Relaxed structures: Sr4RuFeO8

One point defect at a time was put into Sr4RuFeO8: O vacancy (next to 1 Fe); Sr interstitial. The perfect cell has 28 atoms. Its lattice was held, and the atoms relaxed.

Sr4RuFeO8 (Cmmm), spin-polarized, relaxed in r2SCAN:
{"group": "Cmmm", "cell": {"a": 5.543, "b": 12.5, "c": 5.544}, "sites": [["Fe", "2a", 0, 0, 0], ["O", "4i", 0, 0.1595, 0], ["O", "4j", 0, 0.3406, 0.5], ["O", "8o", 0.2474, 0.5, 0.2537], ["Ru", "2c", 0, 0.5, 0.5], ["Sr", "4i", 0, 0.3556, 0], ["Sr", "4j", 0, 0.143, 0.5]]}

Sr4RuFeO8 (Cmmm), spin-polarized, relaxed in PBEsol (doubtful):
{"group": "Cmmm", "cell": {"a": 5.455, "b": 12.327, "c": 5.455}, "sites": [["Fe", "2a", 0, 0, 0], ["O", "4i", 0, 0.1558, 0], ["O", "4j", 0, 0.338, 0.5], ["O", "8o", 0.2466, 0, 0.2454], ["Ru", "2c", 0, 0.5, 0.5], ["Sr", "4i", 0, 0.3559, 0], ["Sr", "4j", 0, 0.1421, 0.5]]}

A neutral O vacancy (next to 1 Fe) in Sr4RuFeO8 (Cmmm), 28-atom cell, spin-polarized, relaxed in r2SCAN:
27
Lattice="2.7717 -6.25 0 5.5434 0 5.5442 -5.5434 0 5.5442" pbc="T T T"
O 1.413 -6.213 1.359
O 0.01 -4.217 2.727
O 2.762 -2.028 2.694
Ru -0.005 -6.215 2.774
Sr -0.005 -1.795 2.777
Sr 2.772 -4.474 2.922
O 1.367 -6.22 4.149
O 1.387 -0.047 4.143
O -1.414 -6.087 4.197
Sr 0.15 -4.454 5.544
Sr 5.402 -4.524 5.544
O 2.792 -4.205 5.544
O -0.104 -2.063 5.544
O 5.687 -2.139 5.544
Sr 2.76 -1.766 5.544
Sr -2.77 -1.635 5.544
Fe 5.55 -0.237 5.544
Fe -0.007 -0.08 5.544
O 1.367 -6.22 6.939
O -1.414 -6.087 6.892
O 1.387 -0.047 6.946
Sr 2.772 -4.474 8.166
Ru -0.005 -6.215 8.314
Sr -0.005 -1.795 8.311
O 0.01 -4.217 8.362
O 2.762 -2.028 8.394
O 1.413 -6.213 9.73

A neutral O vacancy (next to 1 Fe) in Sr4RuFeO8 (Cmmm), 28-atom cell, spin-polarized, relaxed in PBEsol (doubtful):
27
Lattice="2.7274 -6.1636 0 5.4548 0 5.4553 -5.4548 0 5.4553" pbc="T T T"
O 1.399 -6.108 1.327
Ru -0.006 -6.142 2.729
O 0.008 -4.141 2.706
O 2.719 -2.029 2.67
Sr -0.003 -1.77 2.728
Sr 2.724 -4.418 2.869
O 1.377 -6.157 4.128
O -1.397 -6.011 4.143
O 1.329 -0.053 4.115
Sr 5.315 -4.454 5.455
Sr 0.148 -4.372 5.455
O 2.74 -4.208 5.455
O 5.562 -2.1 5.455
O -0.048 -1.982 5.455
Sr 2.715 -1.755 5.455
Sr -2.728 -1.628 5.455
Fe 5.455 -0.166 5.455
Fe -0.004 -0.05 5.455
O 1.377 -6.157 6.782
O -1.397 -6.011 6.768
O 1.329 -0.053 6.796
Sr 2.724 -4.418 8.042
Ru -0.006 -6.142 8.181
O 0.008 -4.141 8.204
O 2.719 -2.029 8.241
Sr -0.003 -1.77 8.182
O 1.399 -6.108 9.584

A neutral Sr interstitial in Sr4RuFeO8 (Cmmm), 28-atom cell, spin-polarized, relaxed in r2SCAN:
{"group": "C2", "cell": {"a": 11.087, "b": 11.088, "c": 6.837, "beta": 113.92}, "sites": [["Fe", "4c", 0.249, 0.2527, 0.9637], ["O", "4c", 0.0839, 0.0025, 0.3151], ["O", "4c", 0.0966, 0.4997, 0.3334], ["O", "4c", 0.1134, 0.3736, 0.9482], ["O", "4c", 0.1208, 0.1261, 0.972], ["O", "4c", 0.1233, 0.6214, 0.9949], ["O", "4c", 0.1247, 0.8755, 0.001], ["O", "4c", 0.1691, 0.7521, 0.6825], ["O", "4c", 0.1835, 0.24, 0.6471], ["Ru", "2a", 0, 0.4986, 0], ["Ru", "2a", 0, 0.9983, 0], ["Sr", "2b", 0, 0.3649, 0.5], ["Sr", "4c", 0.0661, 0.747, 0.2874], ["Sr", "4c", 0.1019, 0.2393, 0.2524], ["Sr", "4c", 0.1787, 0.998, 0.7079], ["Sr", "4c", 0.2029, 0.5271, 0.7411]]}

A neutral Sr interstitial in Sr4RuFeO8 (Cmmm), 28-atom cell, spin-polarized, relaxed in PBEsol (doubtful):
{"group": "C2", "cell": {"a": 10.91, "b": 10.911, "c": 6.74, "beta": 113.87}, "sites": [["Fe", "4c", 0.2497, 0.2523, 0.972], ["O", "4c", 0.0873, 0.0003, 0.3259], ["O", "4c", 0.0951, 0.5041, 0.3332], ["O", "4c", 0.108, 0.3707, 0.9347], ["O", "4c", 0.1207, 0.126, 0.9694], ["O", "4c", 0.1263, 0.6237, 0.0037], ["O", "4c", 0.1275, 0.8751, 0.0027], ["O", "4c", 0.1711, 0.753, 0.6865], ["O", "4c", 0.1832, 0.2403, 0.6466], ["Ru", "2a", 0, 0.4981, 0], ["Ru", "2a", 0, 0.9975, 0], ["Sr", "2b", 0, 0.3659, 0.5], ["Sr", "4c", 0.0694, 0.7511, 0.2896], ["Sr", "4c", 0.0992, 0.2331, 0.2562], ["Sr", "4c", 0.1779, 0.9997, 0.7069], ["Sr", "4c", 0.2031, 0.5258, 0.7394]]}
